Trigonal Be3Cd3SeTe5 from first principles

Be3Cd3SeTe5 was derived from Mg3Cd3SeTe5 (P3m1; itself made from CdTe by substitution) by replacing Mg by Be.

We optimised the atoms and lattice with plane-wave r2SCAN in our DFT code, keeping the symmetry. We then ran the hybrid HSE06 (VASP) on the result. For comparison we relaxed it with PBEsol (our DFT code).

Computing times, on virtual CPUs of a shared AMD EPYC server
Method | k-points | One run
r2SCAN (our DFT code) | 6×6×1 | 57 s on 1 CPU
PBEsol (our DFT code) | 6×6×1 | 31 s on 1 CPU
r2SCAN+D4+SOC (our DFT code) | 6×6×1 | 79 s on 2 CPUs
HSE06 (VASP) | 4×4×1 | not given
HSE12 (VASP) | 4×4×1 | not given
One run is the wall time to compute the 12-atom cell from scratch, at fixed geometry with those k-points, plus any analysis of its bands, orbitals and charges, which differs between methods.

A machine-learned potential finds that this structure, once disturbed, distorts and gains at least 14 meV per atom. Spin-orbit coupling is left out of the properties listed below, though the crystal holds Te.

The crystal is trigonal (P3m1). Its primitive cell in POSCAR format:
Be3Cd3SeTe5
1.0
4.2298 0 0
-2.1149 3.6631 0
0 0 21.4955
Be Se Cd Te
3 1 3 5
Direct
0 0 0.1614
0.6667 0.3333 0.6745
0 0 0.8236
0 0 0.6459
0.6667 0.3333 0.9967
0.6667 0.3333 0.3346
0 0 0.5237
0.6667 0.3333 0.1266
0 0 0.2747
0.6667 0.3333 0.4636
0.6667 0.3333 0.7881
0 0 0.9366

Property | r2SCAN | HSE06 | PBEsol
Band gap (eV) | 1.26 | 1.57 | 0.78
Formation energy (eV/atom) | −0.428 | n/a | −0.285
Volume per atom (Å³) | 27.75 | n/a | 26.90
Bulk modulus (GPa) | n/a | n/a | 48
Harmonic-mean electron mass (m_e) | 0.214 | n/a | 0.178
Harmonic-mean hole mass (m_e) | 0.36 | n/a | 0.30

In r2SCAN the gap is direct; the valence edge is mainly Te p. VdW-DF2 in the program VASP disagrees on the volume per atom, giving 30.39 Å³. mBJ in the program VASP has no result, as it failed a test of convergence.

At 0 K, PBEsol finds a vibration that is very soft or unstable, though PBEsol in the program GPAW finds no imaginary vibration at the zone centre.